Relaxed structures: Mg2SiO4

The crystal structure of Mg2SiO4 was changed from Pnma to P-3m1, Fd-3m, Pbam or C2/m. The composition was held, and the atoms and the lattice relaxed within each structure's symmetry.

Mg2SiO4 (Pbam), relaxed in r2SCAN (VASP):
{"group": "Pbam", "cell": {"a": 4.982, "b": 8.772, "c": 2.805}, "sites": [["Mg", "4h", 0.0639, 0.3158, 0.5], ["O", "4g", 0.139, 0.8167, 0], ["O", "4h", 0.2253, 0.0504, 0.5], ["Si", "2a", 0, 0, 0]]}

Mg2SiO4 (P-3m1), started as C2/m, unstable to distortion according to a learned potential, relaxed in r2SCAN (VASP):
{"group": "P-3m1", "cell": {"a": 6.055, "c": 4.71}, "sites": [["Mg", "1b", 0, 0, 0.5], ["Mg", "3f", 0, 0.5, 0.5], ["O", "2d", "1/3", "2/3", 0.2407], ["O", "6i", 0.1903, 0.3806, 0.7416], ["Si", "2d", "1/3", "2/3", 0.9009]]}

Mg2SiO4 (P-3m1), started as C2/m, unstable to distortion according to a learned potential, relaxed in PBEsol (VASP):
{"group": "P-3m1", "cell": {"a": 6.071, "c": 4.725}, "sites": [["Mg", "1b", 0, 0, 0.5], ["Mg", "3f", 0, 0.5, 0.5], ["O", "2d", "1/3", "2/3", 0.7581], ["O", "6i", 0.1898, 0.3795, 0.2581], ["Si", "2d", "1/3", "2/3", 0.0988]]}
